Relaxed structures: BaCu3S3

In BaCu3S3, one S atom in 12 was replaced by P, Cl or I. All runs used one cell of 28 atoms, in which the atoms and the lattice relaxed.

BaCu3S3 (R-3), relaxed in HSE06:
{"group": "R-3", "cell": {"a": 6.756, "c": 22.053}, "sites": [["Ba", "6c", 0, 0, 0.1666], ["Cu", "18f", 0.0002, 0.3331, 0.0405], ["S", "18f", 0.0004, 0.6676, 0.4027]]}

P substituting for S in BaCu3S3 (R-3), 1 in 12, relaxed in r2SCAN:
28
Lattice="3.3539 -5.7936 -0.0167 3.3595 5.7968 -0.0105 -0.0572 3.8713 14.7547" pbc="T T T"
Cu 2.247 0.007 0.873
Cu 5.607 1.925 0.859
Cu 2.288 3.865 0.879
S 4.488 -0.019 1.482
S 1.133 1.953 1.498
S 4.518 3.864 1.518
Ba 3.381 1.888 3.646
Ba 3.383 5.84 3.649
P 2.162 3.866 5.843
S 2.196 -0.006 5.9
S 5.553 1.941 5.888
Cu 4.459 -0.047 6.49
Cu 1.103 1.982 6.497
Cu 4.36 3.864 6.482
Cu 2.175 3.865 8.14
Cu 2.21 0.012 8.295
Cu 5.536 1.953 8.285
S 4.454 -0.001 8.9
S 1.07 1.941 8.899
S 4.4 3.892 8.877
Ba 3.297 -1.926 11.06
Ba 3.31 1.944 11.062
S 2.167 0.011 13.217
S 5.56 1.922 13.209
S 2.2 3.887 13.219
Cu 4.41 0.008 13.83
Cu 4.439 3.86 13.831
Cu 1.081 1.955 13.86

P substituting for S in BaCu3S3 (R-3), 1 in 12, relaxed in PBEsol:
28
Lattice="3.312 -5.722 -0.0167 3.3182 5.7256 -0.0105 -0.0572 3.8237 14.5438" pbc="T T T"
Cu 2.216 0.017 0.849
Cu 5.533 1.893 0.834
Cu 2.272 3.817 0.854
S 4.43 -0.027 1.468
S 1.115 1.937 1.483
S 4.472 3.818 1.506
Ba 3.339 1.863 3.592
Ba 3.342 5.771 3.595
P 2.124 3.819 5.734
S 2.173 -0.014 5.804
S 5.487 1.926 5.793
Cu 4.404 -0.023 6.407
Cu 1.089 1.936 6.411
Cu 4.307 3.819 6.4
Cu 2.142 3.809 8.025
Cu 2.191 0.01 8.171
Cu 5.461 1.939 8.161
S 4.406 -0.001 8.784
S 1.052 1.911 8.781
S 4.338 3.852 8.763
Ba 3.254 -1.903 10.902
Ba 3.268 1.918 10.906
S 2.129 0.01 13.018
S 5.496 1.89 13.01
S 2.176 3.846 13.02
Cu 4.343 0.008 13.641
Cu 4.388 3.802 13.642
Cu 1.073 1.94 13.676

Cl substituting for S in BaCu3S3 (R-3), 1 in 12, relaxed in r2SCAN:
28
Lattice="3.3706 -5.8831 0.0168 3.37 5.8828 0.0087 0.0551 3.912 14.7328" pbc="T T T"
Cu 2.222 0.012 0.872
Cu 5.595 1.942 0.889
Cu 2.229 3.921 0.873
S 4.466 -0.011 1.5
S 1.098 1.969 1.484
S 4.495 3.919 1.472
Ba 3.353 1.998 3.625
Ba 3.352 5.846 3.62
S 2.305 -0.023 5.688
S 5.677 1.983 5.701
Cl 2.236 3.925 5.727
Cu 4.235 0.565 6.69
Cu 0.868 1.4 6.674
Cu 5.208 3.923 6.706
Cu 2.295 -0.004 8.342
Cu 5.66 1.961 8.349
Cu 2.291 3.911 8.453
S 4.565 -0.017 8.887
S 1.174 1.962 8.877
S 4.523 3.929 8.892
Ba 3.403 -1.97 11.1
Ba 3.417 1.932 11.096
S 2.27 -0.013 13.21
S 5.664 1.934 13.22
S 2.298 3.924 13.198
Cu 4.527 -0.017 13.833
Cu 1.171 1.962 13.807
Cu 4.542 3.9 13.834

Cl substituting for S in BaCu3S3 (R-3), 1 in 12, relaxed in PBEsol:
28
Lattice="3.3264 -5.8136 0.0212 3.3237 5.8121 0.01 0.0671 3.8613 14.5121" pbc="T T T"
Cu 2.184 0.024 0.853
Cu 5.509 1.905 0.875
Cu 2.208 3.873 0.855
S 4.397 -0.022 1.5
S 1.074 1.953 1.48
S 4.444 3.872 1.465
Ba 3.306 1.979 3.574
Ba 3.305 5.77 3.57
S 2.291 -0.037 5.585
S 5.618 1.975 5.599
Cl 2.246 3.877 5.7
Cu 4.209 0.541 6.571
Cu 0.883 1.396 6.558
Cu 5.038 3.876 6.588
Cu 2.284 -0.01 8.207
Cu 5.59 1.947 8.218
Cu 2.265 3.852 8.322
S 4.521 -0.018 8.76
S 1.164 1.926 8.754
S 4.469 3.887 8.785
Ba 3.373 -1.949 10.935
Ba 3.383 1.9 10.931
S 2.243 -0.019 13.01
S 5.605 1.898 13.02
S 2.285 3.882 12.996
Cu 4.469 -0.021 13.643
Cu 1.176 1.945 13.61
Cu 4.5 3.836 13.644

Cl substituting for S in BaCu3S3 (R-3), 1 in 12, relaxed in HSE06:
28
Lattice="3.4048 -5.9286 0.009 3.4074 5.93 0.0019 0.0247 3.944 14.737" pbc="T T T"
Cu 2.262 -0.005 0.865
Cu 5.673 1.977 0.876
Cu 2.25 3.954 0.866
S 4.529 0.003 1.497
S 1.128 1.974 1.489
S 4.536 3.951 1.483
Ba 3.397 1.997 3.618
Ba 3.396 5.91 3.611
Cl 2.259 3.957 5.637
S 2.291 0.002 5.691
S 5.708 1.981 5.694
Cu 4.26 0.544 6.685
Cu 0.858 1.448 6.683
Cu 5.228 3.957 6.673
Cu 2.274 -0.004 8.351
Cu 5.703 1.965 8.355
Cu 2.297 3.955 8.48
S 4.567 -0.015 8.905
S 1.164 1.986 8.901
S 4.558 3.945 8.895
Ba 3.407 -1.985 11.104
Ba 3.431 1.95 11.098
S 2.284 -0.009 13.188
S 5.692 1.963 13.19
S 2.291 3.942 13.176
Cu 4.564 -0.016 13.825
Cu 1.149 1.966 13.811
Cu 4.557 3.947 13.823

I substituting for S in BaCu3S3 (R-3), 1 in 12, relaxed in r2SCAN:
28
Lattice="3.4129 -5.8641 -0.0342 3.4125 5.8639 -0.0358 -0.1528 3.9073 14.8927" pbc="T T T"
Cu 2.318 -0.004 0.802
Cu 5.736 1.96 0.767
Cu 2.362 3.912 0.817
S 4.608 -0.018 1.374
S 1.197 1.976 1.411
S 4.621 3.909 1.436
Ba 3.484 1.862 3.507
Ba 3.484 5.956 3.504
I 1.937 3.911 5.7
S 2.147 0.021 5.802
S 5.562 1.934 5.765
Cu 5.029 3.909 6.703
Cu 4.096 0.568 6.78
Cu 0.688 1.398 6.813
Cu 2.161 -0.004 8.422
Cu 5.568 1.954 8.39
Cu 2.149 3.904 8.61
S 4.415 3.915 8.937
S 4.439 -0.004 8.988
S 1.009 1.943 9.027
Ba 3.275 -1.966 11.183
Ba 3.302 1.952 11.185
S 2.152 0.003 13.308
S 5.592 1.937 13.275
S 2.171 3.915 13.306
Cu 4.434 -0.006 13.882
Cu 1.034 1.961 13.945
Cu 4.448 3.9 13.878

I substituting for S in BaCu3S3 (R-3), 1 in 12, relaxed in PBEsol:
28
Lattice="3.3621 -5.793 -0.0245 3.3549 5.7889 -0.0312 -0.1234 3.8523 14.6656" pbc="T T T"
Cu 2.274 0.011 0.794
Cu 5.635 1.917 0.768
Cu 2.333 3.861 0.806
S 4.527 -0.032 1.387
S 1.169 1.96 1.416
S 4.557 3.858 1.437
Ba 3.43 1.847 3.469
Ba 3.426 5.87 3.466
S 2.145 -0.011 5.7
S 5.507 1.939 5.668
I 1.965 3.859 5.701
Cu 4.698 3.856 6.541
Cu 4.094 0.52 6.643
Cu 0.735 1.414 6.678
Cu 5.505 1.946 8.239
Cu 2.168 -0.017 8.265
Cu 2.137 3.844 8.516
S 4.375 3.868 8.83
S 4.403 -0.003 8.857
S 1.014 1.9 8.899
Ba 3.254 -1.946 11.016
Ba 3.277 1.911 11.018
S 2.135 -0.008 13.11
S 5.536 1.894 13.08
S 2.168 3.866 13.103
Cu 4.381 -0.017 13.695
Cu 1.052 1.939 13.75
Cu 4.409 3.828 13.69

I substituting for S in BaCu3S3 (R-3), 1 in 12, relaxed in HSE06:
28
Lattice="3.4399 -5.912 -0.0347 3.4414 5.9129 -0.0359 -0.1547 3.9401 14.8686" pbc="T T T"
Cu 2.339 -0.015 0.801
Cu 5.787 1.988 0.767
Cu 2.36 3.946 0.817
S 4.646 -0.004 1.396
S 1.211 1.982 1.435
S 4.64 3.94 1.452
Ba 3.512 1.882 3.504
Ba 3.512 6 3.497
S 5.609 1.939 5.742
I 1.97 3.946 5.687
S 2.16 0.033 5.781
Cu 5.036 3.942 6.657
Cu 4.151 0.532 6.753
Cu 0.718 1.459 6.788
Cu 2.162 -0.004 8.414
Cu 5.621 1.958 8.383
Cu 2.175 3.948 8.596
S 4.465 3.933 8.933
S 4.456 -0.001 8.989
S 1.02 1.965 9.027
Ba 3.301 -1.98 11.168
Ba 3.329 1.97 11.168
S 5.628 1.966 13.234
S 2.184 0.005 13.269
S 2.184 3.936 13.267
Cu 4.486 -0.005 13.863
Cu 1.033 1.965 13.922
Cu 4.479 3.947 13.859
